Relaxed structures: NbVGa6

Shear strain was applied to NbVGa6 between [100] and [010]. The strain is the decrease of the right angle between them, in hundredths of a radian. Indices refer to the conventional cell of the ordered crystal (C2/m). On the tetragonal axes of the simpler crystal in which V and Nb aren't told apart, [010] is of the type <100> and [100] is of the type <101>. Only the atoms relaxed in the strained cells.

NbVGa6 (C2/m), relaxed in LDA (GPAW):
{"group": "C2/m", "cell": {"a": 9.269, "b": 3.699, "c": 7.396, "beta": 113.54}, "sites": [["Ga", "4i", 0.0001, 0.5, 0.7594], ["Ga", "4i", 0.2488, 0, 0.3724], ["Ga", "4i", 0.2494, 0.5, 0.123], ["Nb", "2c", 0, 0, 0.5], ["V", "2a", 0, 0, 0]]}

NbVGa6 (C2/m), +2.25% shear strain between [100] and [010], relaxed in LDA (GPAW):
{"group": "P-1", "cell": {"a": 3.699, "b": 4.952, "c": 7.216, "alpha": 72.15, "beta": 75.46, "gamma": 69.36}, "sites": [["Ga", "2i", 0.2483, 0.8749, 0.6275], ["Ga", "2i", 0.2484, 0.3758, 0.123], ["Ga", "2i", 0.4996, 0.2408, 0.7594], ["Nb", "1g", 0, 0.5, 0.5], ["V", "1a", 0, 0, 0]]}

NbVGa6 (C2/m), +4.5% shear strain between [100] and [010], relaxed in LDA (GPAW):
{"group": "P-1", "cell": {"a": 3.7, "b": 4.913, "c": 7.206, "alpha": 72.42, "beta": 75.75, "gamma": 70.48}, "sites": [["Ga", "2i", 0.2462, 0.3759, 0.1229], ["Ga", "2i", 0.2476, 0.8752, 0.6275], ["Ga", "2i", 0.4992, 0.241, 0.7594], ["Nb", "1g", 0, 0.5, 0.5], ["V", "1a", 0, 0, 0]]}

NbVGa6 (C2/m), +6.75% shear strain between [100] and [010], relaxed in LDA (GPAW) (doubtful):
{"group": "P-1", "cell": {"a": 3.701, "b": 4.876, "c": 7.197, "alpha": 72.7, "beta": 76.03, "gamma": 71.61}, "sites": [["Ga", "2i", 0.244, 0.376, 0.1229], ["Ga", "2i", 0.2469, 0.8756, 0.6275], ["Ga", "2i", 0.4988, 0.2412, 0.7595], ["Nb", "1g", 0, 0.5, 0.5], ["V", "1a", 0, 0, 0]]}
